Relaxed structures: LaBiO4

A uniaxial stress strained LaBiO4 along [010]. Positive strain is tensile. Indices refer to the conventional cell of the ordered crystal (C2/c). The atoms and the rest of the lattice relaxed, so that the only stress is the imposed one.

LaBiO4 (C2/c), relaxed in HSE06 (VASP):
{"group": "C2/c", "cell": {"a": 7.427, "b": 11.581, "c": 5.31, "beta": 129.35}, "sites": [["Bi", "4e", 0, 0.4039, 0.25], ["La", "4e", 0, 0.1388, 0.75], ["O", "8f", 0.1589, 0.2896, 0.1612], ["O", "8f", 0.231, 0.4705, 0.7162]]}

LaBiO4 (C2/c), relaxed in PBEsol (VASP):
{"group": "C2/c", "cell": {"a": 7.401, "b": 11.483, "c": 5.328, "beta": 129.04}, "sites": [["Bi", "4e", 0, 0.4042, 0.25], ["La", "4e", 0, 0.1387, 0.75], ["O", "8f", 0.1612, 0.2857, 0.1633], ["O", "8f", 0.2327, 0.4716, 0.7271]]}

LaBiO4 (C2/c), relaxed in r2SCAN (VASP):
{"group": "C2/c", "cell": {"a": 7.439, "b": 11.568, "c": 5.341, "beta": 129.08}, "sites": [["Bi", "4e", 0, 0.4043, 0.25], ["La", "4e", 0, 0.1387, 0.75], ["O", "8f", 0.1601, 0.2875, 0.163], ["O", "8f", 0.2312, 0.4708, 0.7226]]}

LaBiO4 (C2/c), -1% uniaxial strain along [010], relaxed in HSE06 (VASP):
{"group": "C2/c", "cell": {"a": 7.431, "b": 11.466, "c": 5.321, "beta": 129.18}, "sites": [["Bi", "4e", 0, 0.404, 0.25], ["La", "4e", 0, 0.1387, 0.75], ["O", "8f", 0.1592, 0.2886, 0.1623], ["O", "8f", 0.2299, 0.4705, 0.7166]]}

LaBiO4 (C2/c), -1% uniaxial strain along [010], relaxed in PBEsol (VASP):
{"group": "C2/c", "cell": {"a": 7.41, "b": 11.368, "c": 5.342, "beta": 128.95}, "sites": [["Bi", "4e", 0, 0.404, 0.25], ["La", "4e", 0, 0.1385, 0.75], ["O", "8f", 0.162, 0.2846, 0.165], ["O", "8f", 0.2317, 0.4715, 0.727]]}

LaBiO4 (C2/c), -1% uniaxial strain along [010], relaxed in r2SCAN (VASP):
{"group": "C2/c", "cell": {"a": 7.448, "b": 11.456, "c": 5.354, "beta": 128.99}, "sites": [["Bi", "4e", 0, 0.4041, 0.25], ["La", "4e", 0, 0.1385, 0.75], ["O", "8f", 0.1608, 0.2864, 0.1645], ["O", "8f", 0.2303, 0.4708, 0.7227]]}

LaBiO4 (C2/c), -0.5% uniaxial strain along [010], relaxed in HSE06 (VASP):
{"group": "C2/c", "cell": {"a": 7.43, "b": 11.524, "c": 5.316, "beta": 129.28}, "sites": [["Bi", "4e", 0, 0.4039, 0.25], ["La", "4e", 0, 0.1387, 0.75], ["O", "8f", 0.1591, 0.2891, 0.1617], ["O", "8f", 0.2306, 0.4705, 0.7163]]}

LaBiO4 (C2/c), -0.5% uniaxial strain along [010], relaxed in PBEsol (VASP):
{"group": "C2/c", "cell": {"a": 7.405, "b": 11.426, "c": 5.335, "beta": 128.99}, "sites": [["Bi", "4e", 0, 0.4041, 0.25], ["La", "4e", 0, 0.1386, 0.75], ["O", "8f", 0.1616, 0.2851, 0.1641], ["O", "8f", 0.2322, 0.4715, 0.7271]]}

LaBiO4 (C2/c), -0.5% uniaxial strain along [010], relaxed in r2SCAN (VASP):
{"group": "C2/c", "cell": {"a": 7.444, "b": 11.514, "c": 5.347, "beta": 129.04}, "sites": [["Bi", "4e", 0, 0.4042, 0.25], ["La", "4e", 0, 0.1386, 0.75], ["O", "8f", 0.1605, 0.287, 0.1638], ["O", "8f", 0.2308, 0.4708, 0.7226]]}

LaBiO4 (C2/c), +0.5% uniaxial strain along [010], relaxed in HSE06 (VASP):
{"group": "C2/c", "cell": {"a": 7.424, "b": 11.64, "c": 5.304, "beta": 129.45}, "sites": [["Bi", "4e", 0, 0.4037, 0.25], ["La", "4e", 0, 0.1388, 0.75], ["O", "8f", 0.1588, 0.2901, 0.1607], ["O", "8f", 0.2318, 0.4705, 0.7158]]}

LaBiO4 (C2/c), +0.5% uniaxial strain along [010], relaxed in PBEsol (VASP):
{"group": "C2/c", "cell": {"a": 7.395, "b": 11.54, "c": 5.321, "beta": 129.08}, "sites": [["Bi", "4e", 0, 0.4043, 0.25], ["La", "4e", 0, 0.1389, 0.75], ["O", "8f", 0.1608, 0.2863, 0.1625], ["O", "8f", 0.2331, 0.4716, 0.7272]]}

LaBiO4 (C2/c), +0.5% uniaxial strain along [010], relaxed in r2SCAN (VASP):
{"group": "C2/c", "cell": {"a": 7.435, "b": 11.629, "c": 5.334, "beta": 129.14}, "sites": [["Bi", "4e", 0, 0.4043, 0.25], ["La", "4e", 0, 0.1389, 0.75], ["O", "8f", 0.1598, 0.2881, 0.1622], ["O", "8f", 0.2317, 0.4708, 0.7225]]}

LaBiO4 (C2/c), +1% uniaxial strain along [010], relaxed in HSE06 (VASP):
{"group": "C2/c", "cell": {"a": 7.423, "b": 11.698, "c": 5.299, "beta": 129.54}, "sites": [["Bi", "4e", 0, 0.4036, 0.25], ["La", "4e", 0, 0.1388, 0.75], ["O", "8f", 0.1586, 0.2907, 0.1601], ["O", "8f", 0.2323, 0.4705, 0.7155]]}

LaBiO4 (C2/c), +1% uniaxial strain along [010], relaxed in PBEsol (VASP):
{"group": "C2/c", "cell": {"a": 7.39, "b": 11.598, "c": 5.315, "beta": 129.12}, "sites": [["Bi", "4e", 0, 0.4045, 0.25], ["La", "4e", 0, 0.1391, 0.75], ["O", "8f", 0.1604, 0.2868, 0.1616], ["O", "8f", 0.2336, 0.4716, 0.7273]]}

LaBiO4 (C2/c), +1% uniaxial strain along [010], relaxed in r2SCAN (VASP):
{"group": "C2/c", "cell": {"a": 7.431, "b": 11.687, "c": 5.327, "beta": 129.2}, "sites": [["Bi", "4e", 0, 0.4043, 0.25], ["La", "4e", 0, 0.1389, 0.75], ["O", "8f", 0.1595, 0.2887, 0.1616], ["O", "8f", 0.2323, 0.4708, 0.7224]]}

LaBiO4 (C2/c), +1% uniaxial strain along [010], other dimensions held, relaxed in HSE06 (VASP):
{"group": "C2/c", "cell": {"a": 7.43, "b": 11.698, "c": 5.311, "beta": 129.42}, "sites": [["Bi", "4e", 0, 0.404, 0.25], ["La", "4e", 0, 0.1391, 0.75], ["O", "8f", 0.1581, 0.2908, 0.1595], ["O", "8f", 0.232, 0.4703, 0.7151]]}

LaBiO4 (C2/c), +1% uniaxial strain along [010], other dimensions held, relaxed in PBEsol (VASP):
{"group": "C2/c", "cell": {"a": 7.401, "b": 11.598, "c": 5.328, "beta": 129.04}, "sites": [["Bi", "4e", 0, 0.4048, 0.25], ["La", "4e", 0, 0.1393, 0.75], ["O", "8f", 0.1599, 0.2871, 0.1609], ["O", "8f", 0.2333, 0.4715, 0.7272]]}

LaBiO4 (C2/c), +1% uniaxial strain along [010], other dimensions held, relaxed in r2SCAN (VASP):
{"group": "C2/c", "cell": {"a": 7.441, "b": 11.687, "c": 5.341, "beta": 129.11}, "sites": [["Bi", "4e", 0, 0.4047, 0.25], ["La", "4e", 0, 0.1392, 0.75], ["O", "8f", 0.159, 0.2889, 0.1609], ["O", "8f", 0.2319, 0.4707, 0.7223]]}
